Relaxed structures: Cu3Ga3SiSe8

In Cu3Ga3SiSe8, every Ga atom was replaced by Al or Sc. Each began in the structure of Cu3Ga3SiSe8, and the atoms and the lattice relaxed within its symmetry.

Cu3Ga3SiSe8 (P-4), relaxed in HSE06 (VASP):
{"group": "P-4", "cell": {"a": 5.652, "c": 10.667}, "sites": [["Cu", "1a", 0, 0, 0], ["Cu", "2g", 0, 0.5, 0.2616], ["Ga", "1c", 0.5, 0.5, 0], ["Ga", "2g", 0, 0.5, 0.7411], ["Se", "4h", 0.244, 0.7522, 0.6094], ["Se", "4h", 0.2517, 0.252, 0.8699], ["Si", "1b", 0, 0, 0.5]]}

Cu3Ga3SiSe8 (P-4), relaxed in PBEsol (Quantum ESPRESSO):
{"group": "P-4", "cell": {"a": 5.552, "c": 10.649}, "sites": [["Cu", "1a", 0, 0, 0], ["Cu", "2g", 0, 0.5, 0.2636], ["Ga", "1c", 0.5, 0.5, 0], ["Ga", "2g", 0, 0.5, 0.7415], ["Se", "4h", 0.2412, 0.7478, 0.1303], ["Se", "4h", 0.2522, 0.2558, 0.3918], ["Si", "1b", 0, 0, 0.5]]}

Cu3Al3SiSe8 (P-4), relaxed in PBEsol (Quantum ESPRESSO):
{"group": "P-4", "cell": {"a": 5.544, "c": 10.641}, "sites": [["Al", "1c", 0.5, 0.5, 0], ["Al", "2g", 0, 0.5, 0.7417], ["Cu", "1a", 0, 0, 0], ["Cu", "2g", 0, 0.5, 0.2623], ["Se", "4h", 0.2468, 0.7481, 0.1299], ["Se", "4h", 0.2528, 0.2533, 0.3901], ["Si", "1b", 0, 0, 0.5]]}

Cu3Sc3SiSe8 (P-4), relaxed in PBEsol (Quantum ESPRESSO):
{"group": "P-4", "cell": {"a": 5.682, "c": 11.052}, "sites": [["Cu", "1a", 0, 0, 0], ["Cu", "2g", 0, 0.5, 0.2642], ["Sc", "1c", 0.5, 0.5, 0], ["Sc", "2g", 0, 0.5, 0.7374], ["Se", "4h", 0.2272, 0.7482, 0.132], ["Se", "4h", 0.2338, 0.26, 0.3958], ["Si", "1b", 0, 0, 0.5]]}

Cu3Sc3SiSe8 (P-4), held on the lattice of Cu3Ga3SiSe8, relaxed in HSE06 (VASP):
{"group": "P-4", "cell": {"a": 5.654, "c": 10.668}, "sites": [["Cu", "1a", 0, 0, 0], ["Cu", "2g", 0, 0.5, 0.2644], ["Sc", "1c", 0.5, 0.5, 0], ["Sc", "2g", 0, 0.5, 0.73], ["Se", "4h", 0.2329, 0.7515, 0.1341], ["Se", "4h", 0.2339, 0.2642, 0.4013], ["Si", "1b", 0, 0, 0.5]]}

Cu3Sc3SiSe8 (P-4), held on the lattice of Cu3Ga3SiSe8, relaxed in PBEsol (Quantum ESPRESSO):
{"group": "P-4", "cell": {"a": 5.552, "c": 10.649}, "sites": [["Cu", "1a", 0, 0, 0], ["Cu", "2g", 0, 0.5, 0.2681], ["Sc", "1c", 0.5, 0.5, 0], ["Sc", "2g", 0, 0.5, 0.7343], ["Se", "4h", 0.2236, 0.7484, 0.1338], ["Se", "4h", 0.2423, 0.2709, 0.402], ["Si", "1b", 0, 0, 0.5]]}

Cu3Sc3SiSe8 (P-4), held on the lattice of Cu3Ga3SiSe8, relaxed in r2SCAN (VASP):
{"group": "P-4", "cell": {"a": 5.61, "c": 10.696}, "sites": [["Cu", "1a", 0, 0, 0], ["Cu", "2g", 0, 0.5, 0.2654], ["Sc", "1c", 0.5, 0.5, 0], ["Sc", "2g", 0, 0.5, 0.7329], ["Se", "4h", 0.227, 0.7499, 0.1335], ["Se", "4h", 0.2359, 0.2667, 0.4004], ["Si", "1b", 0, 0, 0.5]]}
